Relaxed structures: Fe9Pt2Pd

Biaxial strain was applied to Fe9Pt2Pd in the (100) plane. Positive strain is tensile. The atoms and the rest of the lattice relaxed, so that the only stress is the imposed one.

Fe9Pt2Pd (P4/mmm), spin-polarized, relaxed in PBE (VASP):
{"group": "P4/mmm", "cell": {"a": 3.708, "c": 11.359}, "sites": [["Fe", "1c", 0.5, 0.5, 0], ["Fe", "2e", 0, 0.5, 0.5], ["Fe", "2h", 0.5, 0.5, 0.3334], ["Fe", "4i", 0, 0.5, 0.1663], ["Pd", "1a", 0, 0, 0], ["Pt", "2g", 0, 0, 0.333]]}

Fe9Pt2Pd (P4/mmm), +1.5% biaxial strain in the (100) plane, spin-polarized, relaxed in PBE (VASP):
{"group": "Pmmm", "cell": {"a": 3.602, "b": 3.763, "c": 11.53}, "sites": [["Fe", "1d", 0.5, 0, 0.5], ["Fe", "1f", 0.5, 0.5, 0], ["Fe", "1g", 0, 0.5, 0.5], ["Fe", "2r", 0, 0.5, 0.1663], ["Fe", "2s", 0.5, 0, 0.1661], ["Fe", "2t", 0.5, 0.5, 0.3331], ["Pd", "1a", 0, 0, 0], ["Pt", "2q", 0, 0, 0.333]]}

Fe9Pt2Pd (P4/mmm), +3% biaxial strain in the (100) plane, spin-polarized, relaxed in PBE (VASP):
{"group": "Pmmm", "cell": {"a": 3.506, "b": 3.819, "c": 11.701}, "sites": [["Fe", "1d", 0.5, 0, 0.5], ["Fe", "1f", 0.5, 0.5, 0], ["Fe", "1g", 0, 0.5, 0.5], ["Fe", "2r", 0, 0.5, 0.1662], ["Fe", "2s", 0.5, 0, 0.1661], ["Fe", "2t", 0.5, 0.5, 0.333], ["Pd", "1a", 0, 0, 0], ["Pt", "2q", 0, 0, 0.333]]}

Fe9Pt2Pd (P4/mmm), +4.5% biaxial strain in the (100) plane, spin-polarized, relaxed in PBE (VASP):
{"group": "Pmmm", "cell": {"a": 3.411, "b": 3.874, "c": 11.871}, "sites": [["Fe", "1d", 0.5, 0, 0.5], ["Fe", "1f", 0.5, 0.5, 0], ["Fe", "1g", 0, 0.5, 0.5], ["Fe", "2r", 0, 0.5, 0.1661], ["Fe", "2s", 0.5, 0, 0.1663], ["Fe", "2t", 0.5, 0.5, 0.3327], ["Pd", "1a", 0, 0, 0], ["Pt", "2q", 0, 0, 0.3332]]}

Fe9Pt2Pd (P4/mmm), +4.5% biaxial strain in the (100) plane, other dimensions held, spin-polarized, relaxed in PBE (VASP):
{"group": "Pmmm", "cell": {"a": 3.708, "b": 3.874, "c": 11.871}, "sites": [["Fe", "1d", 0.5, 0, 0.5], ["Fe", "1f", 0.5, 0.5, 0], ["Fe", "1g", 0, 0.5, 0.5], ["Fe", "2r", 0, 0.5, 0.1673], ["Fe", "2s", 0.5, 0, 0.1673], ["Fe", "2t", 0.5, 0.5, 0.3338], ["Pd", "1a", 0, 0, 0], ["Pt", "2q", 0, 0, 0.3335]]}
